Crystal record: Y2Sc4GaN7 (R3m)

This crystal was modelled from Y2Sc4InN7 (R3m; itself made from ScN by substitution) by replacing In by Ga.

Structure relaxed by PBE in the program VASP. Also run on that structure: LAK (VASP). Relaxed separately: the machine-learned potential PET-OMat-S.

Computing times, on virtual CPUs of a shared server
Method | k-points | One run
PBE (VASP) | 8×8×8 | 2.9 min on 6 CPUs
LAK (VASP) | 8×8×8 | 25 min on 8 CPUs
PET-OMat-S | n/a | under 1 s on 1 CPU
One run is the wall time to compute the 14-atom cell from scratch, at fixed geometry with those k-points, plus any analysis of its bands, orbitals and charges, which differs between methods.

data_Y2Sc4GaN7
_symmetry_space_group_name_H-M 'R3m'
_symmetry_Int_Tables_number 160
_cell_length_a 3.267
_cell_length_b 3.267
_cell_length_c 55.327
_cell_angle_alpha 90
_cell_angle_beta 90
_cell_angle_gamma 120
loop_
_atom_site_label
_atom_site_fract_x
_atom_site_fract_y
_atom_site_fract_z
N1 0 0 0.6412
N2 0 0 0.9227
N3 0 0 0.2133
N4 0 0 0.5006
N5 0 0 0.7872
N6 0 0 0.0738
N7 0 0 0.3604
Sc1 0 0 0.8576
Sc2 0 0 0.1441
Sc3 0 0 0.4307
Sc4 0 0 0.7174
Y1 0 0 0.0011
Y2 0 0 0.2817
Ga1 0 0 0.5684

Y has 6 N at 2.36 to 2.39 Å; Sc has 6 N at 2.26 to 2.30 Å; Ga has 6 N at 2.22 to 2.24 Å.

Property | Method and value
Band gap (eV) | PBE gives 0.24, LAK gives 0.81
Formation energy (eV/atom) | PBE gives −1.529, PET-OMat-S gives −1.587
Volume per atom (Å³) | PBE gives 12.18, PET-OMat-S gives 12.17
Bulk modulus (GPa) | PET-OMat-S gives 180
Harmonic-mean electron mass (m_e) | LAK gives 0.339
Harmonic-mean hole mass (m_e) | LAK gives 0.62

At 0 K, PET-OMat-S finds no imaginary vibration in a supercell of 56 atoms.